Relaxed structures: CrMnPd6

In CrMnPd6, one Cr atom in 4 was replaced by Fe, Co or Sb. All runs used one cell of 32 atoms, in which the atoms and the lattice relaxed.

Fe substituting for Cr in CrMnPd6 (P4/mmm), 1 in 4, spin-polarized, relaxed in r2SCAN:
{"group": "I4/mmm", "cell": {"a": 7.782, "c": 15.588}, "sites": [["Cr", "2b", 0, 0, 0.5], ["Cr", "4c", 0, 0.5, 0], ["Fe", "2a", 0, 0, 0], ["Mn", "4d", 0, 0.5, 0.25], ["Mn", "4e", 0, 0, 0.2512], ["Pd", "8f", 0.25, 0.25, 0.25], ["Pd", "8h", 0.247, 0.247, 0], ["Pd", "16n", 0, 0.2479, 0.1244], ["Pd", "16n", 0, 0.2509, 0.3766]]}

Fe substituting for Cr in CrMnPd6 (P4/mmm), 1 in 4, spin-polarized, relaxed in PBEsol:
{"group": "I4/mmm", "cell": {"a": 7.686, "c": 15.345}, "sites": [["Cr", "2b", 0, 0, 0.5], ["Cr", "4c", 0, 0.5, 0], ["Fe", "2a", 0, 0, 0], ["Mn", "4d", 0, 0.5, 0.25], ["Mn", "4e", 0, 0, 0.2501], ["Pd", "8f", 0.25, 0.25, 0.25], ["Pd", "8h", 0.2495, 0.2495, 0], ["Pd", "16n", 0, 0.2498, 0.1236], ["Pd", "16n", 0, 0.2498, 0.3766]]}

Co substituting for Cr in CrMnPd6 (P4/mmm), 1 in 4, spin-polarized, relaxed in r2SCAN:
{"group": "I4/mmm", "cell": {"a": 7.778, "c": 15.587}, "sites": [["Co", "2a", 0, 0, 0], ["Cr", "2b", 0, 0, 0.5], ["Cr", "4c", 0, 0.5, 0], ["Mn", "4d", 0, 0.5, 0.25], ["Mn", "4e", 0, 0, 0.2514], ["Pd", "8f", 0.25, 0.25, 0.25], ["Pd", "8h", 0.2467, 0.2467, 0], ["Pd", "16n", 0, 0.2477, 0.1246], ["Pd", "16n", 0, 0.2509, 0.3767]]}

Co substituting for Cr in CrMnPd6 (P4/mmm), 1 in 4, spin-polarized, relaxed in PBEsol:
{"group": "I4/mmm", "cell": {"a": 7.685, "c": 15.351}, "sites": [["Co", "2a", 0, 0, 0], ["Cr", "2b", 0, 0, 0.5], ["Cr", "4c", 0, 0.5, 0], ["Mn", "4d", 0, 0.5, 0.25], ["Mn", "4e", 0, 0, 0.2504], ["Pd", "8f", 0.25, 0.25, 0.25], ["Pd", "8h", 0.2485, 0.2485, 0], ["Pd", "16n", 0, 0.2489, 0.1235], ["Pd", "16n", 0, 0.25, 0.3766]]}

Sb substituting for Cr in CrMnPd6 (P4/mmm), 1 in 4, spin-polarized, relaxed in r2SCAN:
{"group": "I4/mmm", "cell": {"a": 7.831, "c": 15.63}, "sites": [["Cr", "2b", 0, 0, 0.5], ["Cr", "4c", 0, 0.5, 0], ["Mn", "4d", 0, 0.5, 0.25], ["Mn", "4e", 0, 0, 0.2521], ["Pd", "8f", 0.25, 0.25, 0.25], ["Pd", "8h", 0.249, 0.249, 0.5], ["Pd", "16n", 0, 0.2497, 0.3759], ["Pd", "16n", 0, 0.252, 0.1266], ["Sb", "2a", 0, 0, 0]]}

Sb substituting for Cr in CrMnPd6 (P4/mmm), 1 in 4, spin-polarized, relaxed in PBEsol:
{"group": "I4/mmm", "cell": {"a": 7.737, "c": 15.402}, "sites": [["Cr", "2b", 0, 0, 0.5], ["Cr", "4c", 0, 0.5, 0], ["Mn", "4d", 0, 0.5, 0.25], ["Mn", "4e", 0, 0, 0.2511], ["Pd", "8f", 0.25, 0.25, 0.25], ["Pd", "8h", 0.246, 0.246, 0.5], ["Pd", "16n", 0, 0.2488, 0.3757], ["Pd", "16n", 0, 0.2542, 0.1256], ["Sb", "2a", 0, 0, 0]]}
